Computed properties of Ni5PdCu2 (I4/mmm)

This crystal was modelled from Pd3Cu (Pm-3m) by replacing 83.3% of the Pd by Pt in an ordered pattern, then replacing Pt by Ni.

The geometry is from r2SCAN (our DFT code, 500 eV cutoff) under symmetry constraints. Single-point runs followed with PBEsol+SOC (VASP). Values from the hybrid HSE06 (our DFT code) and PBEsol (our DFT code) follow a separate relaxation.

Computing times, on virtual CPUs of a shared Intel Xeon server
Method | k-points | One run
r2SCAN (our DFT code) | 9×9×9 | 2.3 min on 2 CPUs
PBEsol (our DFT code) | 9×9×9 | 2.3 min on 2 CPUs
PBEsol+SOC (VASP) | 9×9×9 | not given
MGGAC (VASP) | 9×9×9 | not given
r2SCAN (our DFT code, second run) | 9×9×9 | 1.8 min on 2 CPUs
HSE06 (our DFT code) | 7×7×7 | 16 min on 12 CPUs
HSE12s (our DFT code) | 7×7×7 | 4.3 min on 16 CPUs
One run is the wall time to compute the 8-atom cell from scratch, at fixed geometry with those k-points, plus any analysis of its bands, orbitals and charges, which differs between methods.

r2SCAN tends to overstate a metal's moments. HSE06 tends to make a metal's bands too wide and its moments too large, so a GGA is often nearer to measurement. The density of states is a broadened average over interpolated bands, and can be 20% or more from the value at the Fermi level itself. The spins were started parallel, and another order may lie lower.

Property | Method and value
Formation energy (eV/atom) | r2SCAN gives 0.062, PBEsol gives 0.048
Spin moment per atom (μB) | r2SCAN gives 0.40, HSE06 gives 0.57, PBEsol gives 0.35, PBEsol+SOC gives 0.35
Volume per atom (Å³) | r2SCAN gives 11.34, PBEsol gives 11.20
Bulk modulus (GPa) | PBEsol gives 207
Density of states at E_F (states/eV per atom) | r2SCAN gives 0.85, HSE06 gives 0.40, PBEsol gives 1.17, PBEsol+SOC gives 1.15
Shear modulus (GPa) | PBEsol gives 85
Debye temperature from elasticity (K) | PBEsol gives 440
Highest phonon at Γ (cm⁻¹) | r2SCAN gives 306, PBEsol gives 312

It has no band gap in r2SCAN, and the states at the Fermi level are mainly Ni d. It has none in HSE06 or HSE12s either. The force field EAM disagrees on the bulk modulus, giving 152 GPa.

At 0 K, r2SCAN finds no imaginary vibration at the zone centre. In r2SCAN it is unstable against its elements.

{"space_group": "I4/mmm (No. 139)", "abc_angstrom": [5.03, 5.03, 7.174], "angles": [90, 90, 90], "sites": [["Cu", "4c", 0, 0.5, 0], ["Ni", "8f", 0.25, 0.25, 0.25], ["Pd", "2a", 0, 0, 0], ["Ni", "2b", 0, 0, 0.5]]}